Computed properties of Ru3Ni (Pmmm)

The starting structure is that of CoFe (Cmmm), with Fe replaced by Ru and Co replaced by equal parts of Ru and Ni in one ordered arrangement.

We optimised the atoms and lattice with plane-wave PBEsol in GPAW, keeping the symmetry. For comparison we relaxed it with the machine-learned potential PET-OMat-S.

Computing times, on virtual CPUs of a shared server
Method | k-points | One run
PBEsol (GPAW) | 16×10×16 | 5 min on 8 CPUs
PET-OMat-S | n/a | under 1 s on 1 CPU
One run is the wall time to compute the 4-atom cell from scratch, at fixed geometry with those k-points, plus any analysis of its bands, orbitals and charges, which differs between methods.

The density of states is a broadened average over interpolated bands, and can be 20% or more from the value at the Fermi level itself. The properties listed below are for a state with no moment on Ni. The Fermi velocity is from interpolated bands, which at times puts it 10 to 20% too low.

Formation energy (eV/atom): PBEsol gives 0.128, PET-OMat-S gives 0.131
Volume per atom (Å³): PBEsol gives 12.68, PET-OMat-S gives 13.11
Bulk modulus (GPa): PET-OMat-S gives 271
Density of states at E_F (states/eV per atom): PBEsol gives 1.21
Mean Fermi velocity (10⁵ m/s): PBEsol gives 3.8

It has no band gap in PBEsol, and the states at the Fermi level are mainly Ru d and Ni d.

At 0 K, PET-OMat-S finds no imaginary vibration in a supercell of 64 atoms. In PBEsol it is unstable against its elements.

The crystal is orthorhombic (Pmmm). Its primitive cell in JSON:
{"lattice_angstrom": [[2.602, 0.0, -0.4528], [0.0, 3.7056, 0.0], [-1.7135, 0.0, 5.5593]], "species": ["Ni", "Ru", "Ru", "Ru"], "fractional": [[0.0, 0.0, 0.0], [0.7425, 0.5, 0.2425], [0.2575, 0.5, 0.7575], [0.5, 0.0, 0.5]]}